Relaxed structures: BaNiGa2

Films of BaNiGa2 with (10-10) faces were cut to different thicknesses. Each has the bulk's composition, and bare surfaces. Indices refer to the conventional cell of the ordered crystal (R-3m). The in-plane lattice was held at the bulk's, and all atoms relaxed.

The (10-10) surface of BaNiGa2 (R-3m), 3.6 Å film, relaxed in r2SCAN:
12
Lattice="4.171 0 0 0 18.0329 0 0 0 15.3908" pbc="T T F"
Ga 2.085 8.063 5.289
Ga 2.085 15.334 6.526
Ga 0 9.329 6.618
Ba 2.085 11.917 6.887
Ni 2.085 8.609 7.436
Ba 0 6.011 7.695
Ni 0 15.027 7.695
Ni 2.085 3.413 7.954
Ba 2.085 0.105 8.504
Ga 0 2.693 8.773
Ga 2.085 14.72 8.865
Ga 2.085 3.959 10.101

The (10-10) surface of BaNiGa2 (R-3m), 3.6 Å film, relaxed in PBEsol:
12
Lattice="4.141 0 0 0 17.7255 0 0 0 15.3908" pbc="T T F"
Ga 2.07 7.84 5.289
Ga 2.07 14.937 6.486
Ga 0 9.164 6.581
Ba 2.07 11.631 7.272
Ni 2.07 8.429 7.446
Ba 0 5.908 7.695
Ni 0 14.771 7.695
Ni 2.07 3.388 7.945
Ba 2.07 0.186 8.119
Ga 0 2.653 8.81
Ga 2.07 14.606 8.905
Ga 2.07 3.977 10.102

The (10-10) surface of BaNiGa2 (R-3m), 6.0 Å film, relaxed in r2SCAN:
20
Lattice="4.171 0 0 0 18.0329 0 0 0 17.7816" pbc="T T F"
Ba 2.085 11.901 6.411
Ga 2.085 8.476 6.606
Ga 2.085 15.32 6.598
Ni 2.085 3.146 6.86
Ba 0 5.907 7.09
Ni 0 14.864 7.643
Ga 0 2.522 7.747
Ga 0 9.664 7.781
Ga 2.085 14.17 8.803
Ba 2.085 0 8.891
Ni 2.085 9.016 8.891
Ga 2.085 3.863 8.979
Ga 0 8.369 10.001
Ga 0 15.511 10.034
Ni 0 3.169 10.139
Ba 0 12.126 10.691
Ni 2.085 14.887 10.922
Ga 2.085 2.713 11.183
Ga 2.085 9.556 11.175
Ba 2.085 6.132 11.37

The (10-10) surface of BaNiGa2 (R-3m), 6.0 Å film, relaxed in PBEsol:
20
Lattice="4.141 0 0 0 17.7255 0 0 0 17.7816" pbc="T T F"
Ba 2.07 11.686 6.393
Ga 2.07 8.323 6.602
Ga 2.07 15.075 6.568
Ni 2.07 3.076 6.916
Ba 0 5.81 7.175
Ni 0 14.552 7.594
Ga 0 2.465 7.834
Ga 0 9.549 7.803
Ga 2.07 13.863 8.762
Ba 2.07 0 8.891
Ni 2.07 8.863 8.891
Ga 2.07 3.863 9.02
Ga 0 15.26 9.948
Ga 0 8.176 9.978
Ni 0 3.174 10.188
Ba 0 11.915 10.607
Ni 2.07 14.649 10.866
Ga 2.07 2.65 11.213
Ga 2.07 9.402 11.18
Ba 2.07 6.039 11.388

The (10-10) surface of BaNiGa2 (R-3m), 7.2 Å film, relaxed in r2SCAN:
24
Lattice="4.171 0 0 0 18.0329 0 0 0 18.977" pbc="T T F"
Ba 2.085 12.038 6.461
Ga 2.085 8.61 6.589
Ga 2.085 15.292 6.683
Ni 2.085 3.496 6.877
Ba 0 6.05 7.04
Ga 0 2.807 7.647
Ga 0 9.754 7.656
Ni 0 14.939 7.681
Ba 2.085 0.154 8.487
Ni 2.085 9.101 8.903
Ga 2.085 14.308 9.078
Ga 2.085 3.688 9.167
Ga 0 8.334 9.809
Ga 0 15.747 9.899
Ni 0 2.921 10.074
Ba 0 11.868 10.49
Ga 2.085 2.268 11.321
Ga 2.085 9.215 11.33
Ni 2.085 15.116 11.296
Ba 2.085 5.972 11.937
Ni 0 8.526 12.1
Ga 0 14.762 12.294
Ga 0 3.412 12.388
Ba 0 18.016 12.516

The (10-10) surface of BaNiGa2 (R-3m), 7.2 Å film, relaxed in PBEsol:
24
Lattice="4.141 0 0 0 17.7255 0 0 0 18.977" pbc="T T F"
Ga 2.07 8.455 6.586
Ba 2.07 11.829 6.56
Ga 2.07 15.04 6.708
Ni 2.07 3.435 6.893
Ba 0 5.912 7.069
Ga 0 2.711 7.654
Ga 0 9.559 7.738
Ni 0 14.611 7.692
Ba 2.07 0.168 8.514
Ni 2.07 8.846 8.919
Ga 2.07 14.019 9.11
Ga 2.07 3.801 9.162
Ga 0 8.016 9.815
Ga 0 15.524 9.867
Ni 0 2.971 10.058
Ba 0 11.649 10.463
Ga 2.07 2.258 11.239
Ga 2.07 9.106 11.323
Ni 2.07 14.932 11.285
Ba 2.07 5.905 11.908
Ni 0 8.382 12.084
Ga 0 14.502 12.269
Ga 0 3.362 12.391
Ba 0 17.714 12.417
